Relaxed structures from a DFT study of S on O's site in ZrO2 (Pca21)

They can include metastable forms and reference structures, such as a clean host or a free molecule. Learned potentials proposed many of the starting structures, and made any amorphous part.

A periodic cell (O63SZr32, charge +4), relaxed in r2SCAN:
96
Lattice="10.5722 0 0 5.2861 -10.1442 0 5.2861 0 -10.1948" pbc="T T T"
Zr 10.76 -3.919 -10.173
Zr 16.062 -3.809 -10.182
Zr 13.263 -1.257 -10.158
Zr 8.183 -1.225 -10.185
Zr 18.54 -6.229 -10.129
Zr 13.538 -6.07 -10.131
S 10.926 -7.402 -9.683
O 14.696 -9.966 -8.913
O 19.874 -10.02 -8.881
O 17.273 -5.224 -8.88
O 14.687 -4.861 -8.875
O 9.317 -4.801 -8.871
O 6.699 -0.138 -8.921
O 12 -0.148 -8.914
O 12.054 -5.185 -8.813
O 16.641 -7.873 -8.42
O 8.79 -7.275 -8.411
O 13.904 -7.275 -8.368
O 11.302 -2.845 -8.409
O 6.002 -2.862 -8.331
O 13.917 -2.2 -8.348
O 8.635 -2.123 -8.302
Zr 13.199 -9.043 -7.621
Zr 18.338 -8.942 -7.635
Zr 15.698 -6.26 -7.588
Zr 7.738 -3.823 -7.627
Zr 13.074 -3.845 -7.56
Zr 5.11 -1.216 -7.583
Zr 10.46 -1.198 -7.622
Zr 10.327 -6.01 -7.475
O 9.171 -9.934 -6.363
O 14.459 -9.95 -6.359
O 6.541 -0.169 -6.385
O 11.812 -0.152 -6.383
O 6.5 -5.259 -6.341
O 11.762 -5.186 -6.269
O 14.411 -4.91 -6.321
O 9.133 -4.823 -6.318
O 12.383 -7.854 -6.075
O 9.813 -7.246 -5.864
O 7.202 -7.941 -5.815
O 15.111 -7.291 -5.804
O 7.201 -2.883 -5.79
O 12.475 -2.843 -5.791
O 4.561 -2.202 -5.817
O 9.886 -2.155 -5.763
Zr 16.027 -8.962 -5.078
Zr 10.738 -8.947 -5.145
Zr 8.075 -6.275 -5.063
Zr 13.342 -6.273 -5.079
Zr 5.437 -3.895 -5.087
Zr 8.079 -1.199 -5.101
Zr 13.383 -1.184 -5.112
Zr 10.734 -3.84 -4.995
O 11.976 -0.221 -3.869
O 9.343 -9.954 -3.834
O 14.618 -9.97 -3.843
O 6.679 -5.293 -3.803
O 12.03 -5.259 -3.76
O 9.347 -4.926 -3.792
O 14.641 -4.886 -3.796
O 6.681 -0.195 -3.84
O 11.315 -7.91 -3.383
O 13.977 -7.302 -3.28
O 6.006 -2.905 -3.256
O 3.347 -2.192 -3.256
O 8.664 -2.249 -3.288
O 6.039 -8.006 -3.192
O 8.64 -7.283 -3.247
O 11.303 -2.941 -3.17
Zr 7.842 -9.053 -2.661
Zr 10.389 -1.247 -2.659
Zr 13.006 -8.972 -2.592
Zr 5.152 -6.25 -2.63
Zr 7.758 -3.92 -2.565
Zr 5.129 -1.207 -2.566
Zr 10.435 -6.249 -2.544
Zr 13.113 -3.918 -2.494
O 14.308 -10.093 -1.365
O 1.371 -0.316 -1.398
O 9.148 -9.916 -1.255
O 9.225 -4.757 -1.252
O 6.458 -0.186 -1.268
O 6.543 -5.35 -1.227
O 11.786 -5.261 -1.225
O 3.904 -5.066 -1.223
O 12.496 -7.921 -0.78
O 4.604 -7.552 -0.707
O 9.772 -7.259 -0.745
O 7.25 -2.946 -0.734
O 4.599 -2.23 -0.735
O 2.024 -2.952 -0.63
O 10.01 -1.965 -0.567
O 6.98 -7.844 -0.289
Zr 5.318 -9.638 -0.156
Zr 10.744 -8.945 -0.01

A periodic cell (O63SZr32, charge +4), relaxed in r2SCAN:
96
Lattice="10.5722 0 0 5.2861 -10.1442 0 5.2861 0 -10.1948" pbc="T T T"
Zr 10.763 -3.923 -10.184
S 10.236 -7.484 -9.061
O 19.924 -9.997 -8.983
O 14.709 -9.985 -8.915
O 12.041 -5.266 -8.85
O 17.232 -5.268 -8.898
O 14.648 -4.908 -8.908
O 9.252 -4.845 -8.915
O 11.979 -0.267 -8.923
O 6.723 -0.112 -8.933
O 16.656 -7.925 -8.413
O 8.776 -7.395 -8.444
O 13.901 -7.313 -8.401
O 5.966 -2.854 -8.378
O 13.916 -2.17 -8.394
O 11.22 -3.014 -8.273
O 8.634 -2.129 -8.291
Zr 7.692 -3.823 -7.67
Zr 18.249 -9.1 -7.627
Zr 13.215 -9.042 -7.613
Zr 15.685 -6.263 -7.62
Zr 13.137 -3.838 -7.613
Zr 5.121 -1.17 -7.631
Zr 10.446 -1.244 -7.618
Zr 10.453 -5.726 -7.393
O 14.479 -9.951 -6.372
O 9.176 -9.905 -6.39
O 6.518 -5.24 -6.373
O 11.805 -0.163 -6.368
O 6.526 -0.118 -6.404
O 14.451 -4.894 -6.348
O 9.129 -4.683 -6.296
O 11.876 -5.088 -6.214
O 12.454 -7.838 -6.024
O 9.882 -7.149 -5.959
O 7.23 -7.918 -5.869
O 15.14 -7.267 -5.802
O 7.192 -2.83 -5.85
O 12.527 -2.781 -5.806
O 4.582 -2.167 -5.85
O 9.915 -2.091 -5.708
Zr 10.744 -8.89 -5.152
Zr 16.054 -8.928 -5.065
Zr 8.099 -6.24 -5.109
Zr 5.462 -3.854 -5.11
Zr 8.073 -1.175 -5.107
Zr 13.423 -1.144 -5.074
Zr 13.39 -6.248 -5.049
Zr 10.787 -3.741 -4.944
O 14.617 -9.919 -3.866
O 6.703 -0.155 -3.856
O 9.396 -9.915 -3.827
O 6.724 -5.265 -3.818
O 9.38 -4.88 -3.801
O 14.683 -4.854 -3.817
O 12.016 -0.142 -3.843
O 12.062 -5.215 -3.748
O 11.362 -7.872 -3.403
O 8.674 -7.274 -3.337
O 6.035 -2.878 -3.274
O 3.395 -2.162 -3.264
O 8.665 -2.208 -3.292
O 6.023 -7.969 -3.194
O 14.002 -7.242 -3.222
O 11.354 -2.872 -3.17
Zr 10.39 -1.185 -2.67
Zr 7.852 -8.964 -2.556
Zr 13.048 -8.94 -2.601
Zr 5.199 -6.196 -2.63
Zr 10.421 -6.239 -2.576
Zr 5.168 -1.165 -2.578
Zr 7.785 -3.893 -2.542
Zr 13.138 -3.857 -2.509
O 14.484 -9.967 -1.374
O 1.398 -0.427 -1.386
O 9.217 -9.969 -1.266
O 11.755 -5.229 -1.265
O 3.896 -5.004 -1.276
O 9.152 -4.879 -1.259
O 6.559 -0.168 -1.289
O 6.516 -5.322 -1.24
O 12.536 -7.907 -0.773
O 9.839 -7.301 -0.787
O 7.237 -2.923 -0.694
O 4.618 -2.24 -0.733
O 9.912 -2.114 -0.733
O 7.15 -8.051 -0.635
O 2.028 -2.997 -0.589
O 4.617 -7.339 -0.41
Zr 5.55 -9.407 -0.226
Zr 13.178 -6.125 -0.066
Zr 10.756 -8.968 -0.02
Zr 8.128 -6.279 -0.002
Zr 10.69 -3.843 -0.009
Zr 2.917 -1.249 -0.002
Zr 8.088 -1.203 -0.046

A periodic cell (O127SZr64, charge +4), relaxed in r2SCAN:
192
Lattice="0 10.1442 10.1948 0 10.1442 -10.1948 -10.5722 10.1442 0" pbc="T T T"
O -1.235 10.261 -8.958
O -3.912 15.011 -8.917
O -6.518 15.397 -8.907
O -9.155 20.172 -8.92
O -1.8 12.862 -8.452
O -7.215 18.103 -8.338
Zr -8.094 16.382 -7.651
Zr -0.181 8.912 -7.618
Zr -2.906 11.158 -7.609
Zr -5.47 14.017 -7.632
O -1.429 10.335 -6.372
O -4.059 15.028 -6.373
O -6.708 15.4 -6.365
O -9.355 20.134 -6.384
O -0.723 13.093 -5.954
O -8.742 22.58 -6.029
O -3.357 12.329 -5.866
O -3.399 17.448 -5.856
O -0.711 7.963 -5.811
O -5.994 13.03 -5.808
O -8.648 17.403 -5.822
O -6.004 18.089 -5.794
Zr -2.484 8.938 -5.074
Zr -5.128 11.339 -5.086
Zr -7.765 14.033 -5.106
Zr -2.506 14.015 -5.074
Zr -10.411 16.401 -5.116
Zr -5.132 16.389 -5.087
Zr -7.776 19.058 -5.059
Zr -10.427 21.5 -5.119
O -1.218 5.284 -3.829
O -3.861 9.967 -3.822
O -1.207 10.331 -3.831
O -6.507 10.352 -3.808
O -9.166 15.012 -3.807
O -3.866 15.015 -3.82
O -6.519 15.399 -3.805
O -1.205 15.375 -3.796
O -9.158 20.121 -3.842
O -3.873 20.078 -3.818
O -6.503 20.46 -3.812
O -9.111 25.193 -3.758
O -9.82 22.521 -3.372
O -1.933 7.964 -3.264
O -4.572 12.341 -3.279
O -7.246 13.024 -3.255
O -1.908 12.989 -3.332
O -9.857 17.397 -3.271
O -4.577 17.389 -3.263
O -1.916 18.045 -3.318
O -7.197 23.138 -3.311
O -7.234 18.092 -3.24
Zr -0.122 3.944 -2.632
Zr -2.804 6.28 -2.563
Zr -5.437 8.976 -2.568
Zr -0.155 8.963 -2.562
Zr -8.065 11.318 -2.555
Zr -8.087 21.453 -2.557
Zr -2.793 11.321 -2.545
Zr -5.465 14.023 -2.54
Zr -0.137 14.032 -2.54
Zr -8.091 16.396 -2.525
Zr -2.819 16.361 -2.548
Zr -5.439 19.091 -2.545
O -1.431 5.161 -1.284
O -4.049 9.929 -1.27
O -6.68 10.334 -1.252
O -1.416 10.308 -1.28
O -4.081 15.007 -1.269
O -6.731 15.385 -1.253
O -1.423 15.404 -1.262
O -9.345 20.09 -1.286
O -4.051 20.116 -1.267
O -6.699 20.474 -1.276
O -9.386 14.971 -1.223
O -9.356 25.157 -1.242
O -0.725 12.998 -0.757
O -8.643 22.473 -0.754
O -3.335 7.207 -0.686
O -5.979 7.943 -0.744
O -0.714 7.917 -0.725
O -3.365 12.328 -0.728
O -6.051 12.994 -0.726
O -8.655 17.378 -0.691
O -3.355 17.372 -0.725
O -5.995 18.087 -0.715
O -0.676 18.147 -0.705
O -3.313 22.502 -0.741
O -5.984 23.157 -0.733
O -8.754 12.221 -0.627
O -8.573 27.466 -0.623
O -0.689 2.806 -0.417
Zr -10.347 10.851 -0.216
Zr -2.683 4.005 -0.086
Zr -5.172 6.252 -0.007
Zr -7.687 8.892 0.009
Zr -2.48 8.954 -0.004
Zr -5.108 11.31 -0.008
Zr -7.776 13.994 0.005
Zr -2.478 14.029 0.002
Zr -10.415 16.409 0.023
Zr -5.145 16.369 0.005
Zr -2.51 19.04 -0.011
Zr -7.764 19.114 -0.027
Zr -10.415 21.463 -0.006
Zr -5.133 21.465 -0.008
Zr -7.784 24.157 0.012
Zr -10.405 26.537 0.002
S -0.355 2.642 1.116
O -1.327 5.269 1.292
O -3.852 9.945 1.281
O -6.463 10.287 1.302
O -1.218 10.327 1.262
O -3.873 15.005 1.278
O -6.522 15.357 1.286
O -1.217 15.397 1.283
O -3.908 20.035 1.276
O -9.157 20.071 1.269
O -6.513 20.48 1.271
O -9.157 25.157 1.298
O -9.134 15.038 1.364
O -4.606 7.25 1.802
O -4.612 12.324 1.83
O -7.335 12.968 1.801
O -1.931 13.024 1.828
O -4.608 17.368 1.835
O -7.243 18.11 1.808
O -1.963 18.083 1.839
O -9.856 22.474 1.816
O -4.486 22.495 1.802
O -7.195 23.149 1.827
O -9.865 27.554 1.838
O -1.946 7.979 1.864
O -9.924 17.331 1.907
Zr -2.876 6.318 2.538
Zr -0.158 8.98 2.549
Zr -2.808 11.333 2.532
Zr -2.821 16.368 2.547
Zr -5.483 19.068 2.536
Zr -8.102 21.455 2.543
Zr -5.415 8.934 2.577
Zr -7.955 11.23 2.612
Zr -5.463 14.018 2.557
Zr -0.161 14.029 2.554
Zr -8.043 16.451 2.588
Zr -0.141 4.369 2.816
O -4.072 9.979 3.829
O -1.424 10.356 3.799
O -4.088 15.004 3.832
O -6.721 15.379 3.846
O -1.434 15.398 3.829
O -9.354 20.13 3.81
O -4.077 20.067 3.832
O -6.696 20.485 3.826
O -9.349 25.174 3.838
O -1.458 5.43 3.911
O -6.698 10.297 3.86
O -9.304 15.193 3.981
O -6.052 12.973 4.342
O -3.35 12.334 4.393
O -0.699 13.053 4.425
O -3.347 17.388 4.389
O -8.642 17.484 4.401
O -6.008 18.079 4.353
O -8.64 22.483 4.389
O -0.682 8.044 4.452
Zr -2.506 8.99 5.058
Zr -5.116 11.326 5.11
Zr -7.773 14.027 5.125
Zr -2.489 14.034 5.102
Zr -5.119 16.398 5.098
Zr -7.755 19.14 5.101
Zr -10.414 21.478 5.086
Zr -10.403 16.54 5.248
O -1.266 10.351 6.334
O -9.17 20.12 6.348
O -3.854 15.027 6.388
O -6.49 15.394 6.384
O -4.561 12.335 6.905
O -4.561 17.413 6.924
O -7.208 18.105 6.93
O -1.906 13.055 7.013
O -9.83 17.394 7.023
O -9.893 22.44 7.025
Zr -0.22 8.932 7.534
Zr -2.828 11.333 7.605
Zr -5.469 14.015 7.623
Zr -8.04 16.394 7.689
O -1.414 10.284 8.838
O -9.208 19.852 8.811
O -4.106 15.048 8.903
O -6.703 15.367 8.936

A periodic cell (O63SZr32, charge +4), relaxed in HSE06:
96
Lattice="10.5722 0 0 5.2861 -10.1442 0 5.2861 0 -10.1948" pbc="T T T"
Zr 15.971 -3.925 -10.176
O 6.607 -0.225 -9.058
O 14.776 -10.053 -8.988
O 19.948 -9.909 -8.927
O 11.897 -5.312 -8.942
O 17.268 -5.244 -8.896
O 14.581 -5.078 -8.902
O 9.217 -4.674 -8.935
O 12.066 -0.155 -8.922
O 16.529 -7.905 -8.41
O 8.776 -7.223 -8.42
O 5.921 -2.905 -8.35
O 11.251 -2.93 -8.405
O 13.906 -2.229 -8.409
O 13.46 -7.456 -8.227
O 8.493 -1.921 -8.2
Zr 13.235 -9.65 -7.737
Zr 18.345 -8.917 -7.656
Zr 13.032 -3.91 -7.65
Zr 5.042 -1.197 -7.654
Zr 15.796 -6.207 -7.554
Zr 10.185 -5.905 -7.592
Zr 7.674 -3.765 -7.65
Zr 10.555 -1.255 -7.591
S 12.05 -7.598 -7.5
O 9.127 -9.957 -6.385
O 6.501 -5.194 -6.362
O 14.444 -4.845 -6.357
O 6.521 -0.231 -6.394
O 11.818 -0.128 -6.382
O 14.527 -10.048 -6.298
O 11.781 -5.192 -6.331
O 9.084 -4.81 -6.325
O 12.494 -7.858 -6.015
O 7.194 -7.879 -5.877
O 9.889 -7.28 -5.919
O 12.485 -2.822 -5.907
O 15.119 -7.256 -5.845
O 7.203 -2.869 -5.786
O 4.562 -2.165 -5.823
O 9.893 -2.221 -5.798
Zr 10.638 -9.007 -5.071
Zr 16.039 -8.939 -5.079
Zr 5.459 -3.826 -5.072
Zr 13.362 -1.19 -5.098
Zr 8.094 -6.263 -5.045
Zr 13.469 -6.111 -5.009
Zr 10.765 -3.857 -5.023
Zr 8.124 -1.25 -5.024
O 6.707 -0.16 -3.856
O 9.355 -9.969 -3.828
O 14.648 -9.968 -3.808
O 6.731 -5.255 -3.825
O 12.054 -5.221 -3.773
O 9.401 -4.93 -3.801
O 14.672 -4.881 -3.8
O 12.015 -0.153 -3.849
O 11.32 -7.918 -3.395
O 6.023 -7.954 -3.266
O 8.667 -7.299 -3.297
O 13.961 -7.287 -3.344
O 6.02 -2.872 -3.264
O 11.335 -2.863 -3.277
O 3.362 -2.197 -3.275
O 8.67 -2.231 -3.28
Zr 13.043 -8.955 -2.592
Zr 7.772 -3.906 -2.563
Zr 5.13 -1.193 -2.558
Zr 10.412 -1.213 -2.583
Zr 7.774 -8.97 -2.546
Zr 5.125 -6.292 -2.539
Zr 10.436 -6.276 -2.533
Zr 13.07 -3.867 -2.496
O 1.227 -0.226 -1.351
O 9.145 -9.98 -1.298
O 14.424 -9.993 -1.307
O 6.524 -5.281 -1.299
O 3.866 -4.939 -1.269
O 9.133 -4.895 -1.276
O 6.514 -0.188 -1.296
O 11.759 -5.252 -1.248
O 12.475 -7.911 -0.803
O 4.537 -2.231 -0.754
O 7.134 -7.985 -0.651
O 4.551 -7.31 -0.747
O 9.776 -7.302 -0.724
O 1.917 -2.921 -0.677
O 7.195 -2.898 -0.738
O 9.86 -2.206 -0.734
Zr 5.351 -9.087 -0.186
Zr 8.034 -6.235 -0.106
Zr 5.451 -3.901 -0.056
Zr 2.813 -1.236 -0.106
Zr 10.782 -8.956 -0.043
Zr 13.349 -6.24 -0.007
Zr 8.079 -1.22 -0.02

A periodic cell (O63SZr32, charge +3, net moment 1 μB), relaxed in HSE06:
96
Lattice="10.5722 0 0 5.2861 -10.1442 0 5.2861 0 -10.1948" pbc="T T T"
Zr 18.655 -6.253 -10.191
Zr 16.002 -3.916 -10.183
O 6.679 -0.241 -8.986
O 14.729 -9.987 -8.894
O 19.963 -9.915 -8.922
O 11.941 -5.218 -8.95
O 17.291 -5.241 -8.891
O 14.61 -5.085 -8.905
O 9.238 -4.687 -8.922
O 12.054 -0.15 -8.915
O 16.54 -7.895 -8.412
O 13.262 -7.461 -8.434
O 8.771 -7.219 -8.387
O 5.937 -2.908 -8.354
O 11.266 -2.898 -8.382
O 13.916 -2.222 -8.407
S 11.695 -7.689 -8.155
O 8.572 -2.028 -8.24
Zr 5.069 -1.196 -7.662
Zr 13.202 -9.477 -7.566
Zr 18.345 -8.918 -7.648
Zr 15.812 -6.192 -7.56
Zr 13.05 -3.895 -7.637
Zr 7.684 -3.767 -7.637
Zr 10.517 -1.24 -7.59
Zr 10.183 -5.855 -7.541
O 9.155 -9.938 -6.385
O 14.416 -4.9 -6.359
O 6.52 -0.285 -6.376
O 11.825 -0.134 -6.372
O 6.479 -5.198 -6.341
O 11.765 -5.202 -6.343
O 9.054 -4.785 -6.285
O 14.521 -10.076 -6.25
O 12.493 -8.011 -5.989
O 7.186 -7.879 -5.882
O 15.086 -7.327 -5.939
O 12.501 -2.836 -5.869
O 4.553 -2.189 -5.85
O 9.844 -7.228 -5.837
O 7.195 -2.877 -5.773
O 9.9 -2.224 -5.774
Zr 16.044 -8.953 -5.073
Zr 10.708 -8.947 -5.114
Zr 13.394 -6.244 -5.1
Zr 5.425 -3.84 -5.052
Zr 13.392 -1.18 -5.096
Zr 8.089 -6.272 -5.025
Zr 10.775 -3.851 -5.003
Zr 8.117 -1.275 -4.991
O 9.38 -9.959 -3.827
O 14.673 -9.982 -3.78
O 6.719 -5.243 -3.811
O 12.056 -5.249 -3.795
O 9.398 -4.918 -3.785
O 14.657 -4.927 -3.818
O 6.73 -0.16 -3.832
O 12.028 -0.169 -3.834
O 11.319 -7.92 -3.361
O 13.964 -7.316 -3.377
O 6.034 -7.938 -3.32
O 8.662 -7.277 -3.263
O 6.022 -2.856 -3.269
O 3.386 -2.213 -3.29
O 8.683 -2.232 -3.251
O 11.339 -2.881 -3.247
Zr 7.788 -8.969 -2.55
Zr 13.056 -8.96 -2.573
Zr 5.119 -6.293 -2.556
Zr 7.765 -3.901 -2.558
Zr 5.132 -1.169 -2.55
Zr 10.431 -1.212 -2.554
Zr 10.446 -6.271 -2.535
Zr 13.089 -3.89 -2.518
O 9.148 -9.967 -1.264
O 14.435 -9.991 -1.285
O 6.517 -5.262 -1.298
O 11.782 -5.253 -1.251
O 3.877 -4.934 -1.263
O 9.149 -4.868 -1.274
O 1.237 -0.216 -1.32
O 6.513 -0.176 -1.28
O 7.134 -7.948 -0.766
O 12.477 -7.913 -0.778
O 4.539 -7.324 -0.773
O 9.79 -7.286 -0.714
O 1.939 -2.908 -0.68
O 7.206 -2.881 -0.74
O 4.564 -2.2 -0.731
O 9.877 -2.196 -0.71
Zr 5.397 -9.07 -0.157
Zr 8.045 -6.21 -0.134
Zr 10.765 -8.955 -0.015
Zr 5.46 -3.876 -0.038
Zr 2.826 -1.221 -0.031
Zr 8.086 -1.207 -0.01

A periodic cell (O63SZr32, charge +2), relaxed in HSE06:
96
Lattice="10.5722 0 0 5.2861 -10.1442 0 5.2861 0 -10.1948" pbc="T T T"
Zr 18.666 -6.258 -10.191
Zr 16.01 -3.912 -10.18
O 19.963 -9.921 -8.954
O 6.706 -0.238 -8.962
O 14.698 -9.956 -8.871
O 11.969 -5.167 -8.939
O 17.308 -5.236 -8.889
O 14.623 -5.099 -8.901
O 9.267 -4.715 -8.915
O 12.043 -0.15 -8.918
O 13.133 -7.481 -8.493
O 16.536 -7.896 -8.406
S 11.493 -7.767 -8.369
O 8.755 -7.219 -8.372
O 5.947 -2.904 -8.354
O 11.28 -2.873 -8.368
O 13.933 -2.219 -8.409
O 8.608 -2.08 -8.279
Zr 18.351 -8.921 -7.658
Zr 5.093 -1.17 -7.678
Zr 15.828 -6.183 -7.56
Zr 13.069 -3.889 -7.625
Zr 7.703 -3.775 -7.637
Zr 10.491 -1.216 -7.605
Zr 13.167 -9.338 -7.501
Zr 10.228 -5.875 -7.537
O 9.172 -9.927 -6.405
O 14.431 -4.91 -6.358
O 6.527 -0.264 -6.368
O 11.836 -0.142 -6.383
O 14.519 -10.075 -6.265
O 6.493 -5.2 -6.332
O 11.78 -5.211 -6.341
O 9.067 -4.784 -6.288
O 15.098 -7.343 -5.975
O 7.201 -7.887 -5.884
O 4.565 -2.187 -5.862
O 9.859 -7.193 -5.795
O 7.199 -2.868 -5.782
O 12.516 -2.846 -5.846
O 9.906 -2.22 -5.771
O 12.569 -8.053 -5.744
Zr 16.049 -8.964 -5.091
Zr 10.76 -8.906 -5.116
Zr 13.384 -6.297 -5.094
Zr 5.424 -3.843 -5.052
Zr 13.415 -1.171 -5.109
Zr 8.097 -6.267 -5.029
Zr 10.78 -3.855 -5.006
Zr 8.116 -1.26 -5.002
O 12.026 -0.18 -3.851
O 9.387 -9.959 -3.84
O 14.675 -9.979 -3.794
O 12.05 -5.261 -3.789
O 6.726 -5.238 -3.806
O 9.393 -4.905 -3.779
O 14.668 -4.923 -3.81
O 6.729 -0.179 -3.814
O 6.03 -7.938 -3.354
O 11.286 -7.943 -3.276
O 8.656 -7.266 -3.263
O 13.964 -7.298 -3.331
O 6.019 -2.855 -3.268
O 3.388 -2.214 -3.295
O 8.68 -2.233 -3.259
O 11.336 -2.892 -3.242
Zr 7.796 -8.975 -2.581
Zr 13.049 -8.955 -2.574
Zr 5.122 -6.29 -2.559
Zr 7.765 -3.899 -2.552
Zr 5.134 -1.159 -2.552
Zr 10.427 -1.219 -2.57
Zr 10.431 -6.264 -2.522
Zr 13.093 -3.895 -2.521
O 9.146 -9.961 -1.267
O 14.419 -10.013 -1.311
O 6.504 -5.254 -1.284
O 3.876 -4.924 -1.255
O 9.138 -4.871 -1.261
O 1.246 -0.234 -1.338
O 6.506 -0.173 -1.272
O 11.783 -5.255 -1.243
O 7.135 -7.943 -0.858
O 4.519 -7.334 -0.812
O 12.481 -7.923 -0.747
O 9.783 -7.278 -0.693
O 1.946 -2.904 -0.679
O 7.21 -2.872 -0.743
O 4.573 -2.186 -0.723
O 9.88 -2.202 -0.717
Zr 5.409 -9.066 -0.21
Zr 8.013 -6.224 -0.118
Zr 10.749 -8.951 -0.011
Zr 5.463 -3.861 -0.022
Zr 2.827 -1.204 -0.011
Zr 8.087 -1.199 -0.011

A periodic cell (O63SZr32, charge +1, net moment 1 μB), relaxed in HSE06:
96
Lattice="10.5722 0 0 5.2861 -10.1442 0 5.2861 0 -10.1948" pbc="T T T"
Zr 13.356 -6.29 -10.187
O 19.934 -9.982 -8.996
O 6.752 -0.171 -8.977
O 14.705 -9.998 -8.908
O 17.256 -5.263 -8.917
O 11.962 -5.243 -8.894
O 14.622 -4.926 -8.908
O 9.262 -4.757 -8.937
O 12.023 -0.188 -8.928
O 16.579 -7.943 -8.38
O 13.838 -7.333 -8.367
O 5.968 -2.86 -8.398
O 11.272 -2.913 -8.366
O 13.927 -2.192 -8.39
O 8.667 -7.204 -8.311
O 8.623 -2.142 -8.317
S 10.976 -8.023 -8.163
Zr 18.323 -8.961 -7.652
Zr 7.671 -3.826 -7.661
Zr 5.135 -1.152 -7.669
Zr 13.215 -9.114 -7.599
Zr 15.682 -6.26 -7.63
Zr 13.078 -3.866 -7.63
Zr 10.46 -1.226 -7.629
Zr 10.301 -5.838 -7.543
O 9.181 -9.933 -6.407
O 6.464 -5.24 -6.372
O 14.408 -4.908 -6.36
O 6.571 -0.233 -6.384
O 11.824 -0.156 -6.395
O 14.503 -10.004 -6.345
O 11.776 -5.165 -6.316
O 9.074 -4.769 -6.315
O 4.58 -2.193 -5.867
O 12.584 -8.003 -5.759
O 7.236 -7.945 -5.825
O 15.163 -7.284 -5.835
O 7.193 -2.876 -5.817
O 12.511 -2.828 -5.835
O 9.892 -2.178 -5.783
O 9.878 -7.133 -5.71
Zr 10.773 -8.899 -5.153
Zr 16.053 -8.961 -5.085
Zr 8.086 -6.263 -5.064
Zr 13.387 -6.272 -5.073
Zr 5.44 -3.877 -5.084
Zr 8.09 -1.214 -5.082
Zr 13.421 -1.165 -5.116
Zr 10.759 -3.828 -5.003
O 12.023 -0.181 -3.858
O 14.647 -9.972 -3.837
O 9.385 -9.943 -3.849
O 6.719 -5.252 -3.809
O 12.034 -5.242 -3.794
O 9.371 -4.887 -3.786
O 14.663 -4.906 -3.811
O 6.715 -0.174 -3.836
O 6.003 -7.978 -3.261
O 11.286 -7.945 -3.284
O 13.942 -7.274 -3.281
O 6.011 -2.873 -3.274
O 3.379 -2.2 -3.301
O 8.652 -2.227 -3.292
O 8.622 -7.256 -3.24
O 11.323 -2.882 -3.243
Zr 7.801 -8.978 -2.572
Zr 13.036 -8.955 -2.585
Zr 5.133 -1.172 -2.574
Zr 10.397 -1.208 -2.596
Zr 5.125 -6.276 -2.545
Zr 10.405 -6.267 -2.542
Zr 7.769 -3.91 -2.541
Zr 13.088 -3.89 -2.529
O 1.245 -0.254 -1.351
O 9.152 -9.973 -1.276
O 14.426 -10.003 -1.337
O 6.5 -5.274 -1.263
O 11.786 -5.264 -1.266
O 3.867 -4.925 -1.268
O 9.132 -4.912 -1.25
O 6.507 -0.183 -1.285
O 4.537 -7.311 -0.764
O 9.862 -2.209 -0.755
O 7.179 -7.982 -0.735
O 12.5 -7.951 -0.732
O 9.839 -7.284 -0.717
O 1.95 -2.912 -0.696
O 7.215 -2.892 -0.727
O 4.579 -2.209 -0.745
Zr 5.417 -9.063 -0.219
Zr 10.751 -8.967 -0.012
Zr 13.364 -6.26 -0.008
Zr 5.464 -3.882 -0.034
Zr 10.717 -3.909 -0.013
Zr 2.826 -1.213 -0.008
Zr 8.094 -1.202 -0.017

A periodic cell (O63SZr32), relaxed in HSE06:
96
Lattice="10.5722 0 0 5.2861 -10.1442 0 5.2861 0 -10.1948" pbc="T T T"
Zr 13.358 -6.29 -10.179
Zr 18.637 -6.26 -10.183
O 19.898 -10.019 -9.015
O 6.763 -0.211 -8.98
O 14.704 -10.005 -8.925
O 11.961 -5.252 -8.898
O 17.235 -5.233 -8.926
O 14.618 -4.909 -8.91
O 9.278 -4.77 -8.932
O 12.019 -0.177 -8.931
O 16.56 -7.958 -8.381
O 13.931 -7.309 -8.381
O 5.976 -2.852 -8.388
O 11.283 -2.896 -8.382
O 13.93 -2.208 -8.391
O 8.529 -7.133 -8.326
O 8.639 -2.158 -8.332
S 11.05 -8.126 -8.05
Zr 18.348 -8.924 -7.67
Zr 7.689 -3.831 -7.659
Zr 5.143 -1.131 -7.674
Zr 13.242 -9.069 -7.63
Zr 15.692 -6.255 -7.641
Zr 10.29 -5.942 -7.563
Zr 13.07 -3.875 -7.639
Zr 10.465 -1.215 -7.634
O 9.17 -9.95 -6.41
O 6.472 -5.238 -6.369
O 14.411 -4.906 -6.363
O 6.598 -0.267 -6.376
O 11.83 -0.159 -6.397
O 14.518 -10.001 -6.345
O 11.767 -5.193 -6.332
O 9.087 -4.797 -6.328
O 4.585 -2.19 -5.86
O 7.241 -7.947 -5.823
O 15.174 -7.277 -5.833
O 7.21 -2.89 -5.807
O 12.511 -2.84 -5.84
O 9.891 -2.189 -5.797
O 12.622 -8.021 -5.699
O 9.865 -7.129 -5.668
Zr 10.786 -8.904 -5.19
Zr 16.056 -8.964 -5.097
Zr 8.079 -6.256 -5.062
Zr 13.393 -6.269 -5.07
Zr 5.443 -3.873 -5.088
Zr 8.097 -1.204 -5.094
Zr 13.415 -1.164 -5.125
Zr 10.755 -3.847 -5.029
O 9.382 -9.937 -3.862
O 12.02 -0.178 -3.857
O 14.648 -9.968 -3.837
O 6.714 -5.246 -3.803
O 12.031 -5.241 -3.801
O 9.368 -4.88 -3.787
O 14.664 -4.902 -3.81
O 6.713 -0.177 -3.837
O 5.998 -7.968 -3.268
O 11.278 -7.947 -3.282
O 13.941 -7.263 -3.258
O 6.006 -2.869 -3.277
O 11.313 -2.876 -3.258
O 3.372 -2.196 -3.301
O 8.646 -2.217 -3.286
O 8.606 -7.245 -3.225
Zr 7.788 -8.972 -2.57
Zr 13.032 -8.955 -2.589
Zr 5.127 -1.163 -2.587
Zr 10.396 -1.197 -2.587
Zr 5.122 -6.274 -2.534
Zr 10.4 -6.271 -2.546
Zr 7.765 -3.901 -2.539
Zr 13.077 -3.887 -2.532
O 9.147 -9.972 -1.286
O 14.422 -9.988 -1.33
O 6.492 -5.272 -1.261
O 11.767 -5.253 -1.272
O 3.857 -4.918 -1.267
O 1.233 -0.235 -1.34
O 6.501 -0.184 -1.289
O 9.122 -4.912 -1.249
O 4.581 -2.211 -0.756
O 9.857 -2.204 -0.76
O 7.19 -7.978 -0.73
O 12.497 -7.951 -0.736
O 4.552 -7.297 -0.726
O 9.845 -7.282 -0.725
O 1.941 -2.904 -0.709
O 7.213 -2.898 -0.73
Zr 5.419 -9.046 -0.156
Zr 10.752 -8.964 -0.013
Zr 5.458 -3.884 -0.029
Zr 10.708 -3.9 -0.009
Zr 2.826 -1.215 -0.015
Zr 8.087 -1.196 -0.015
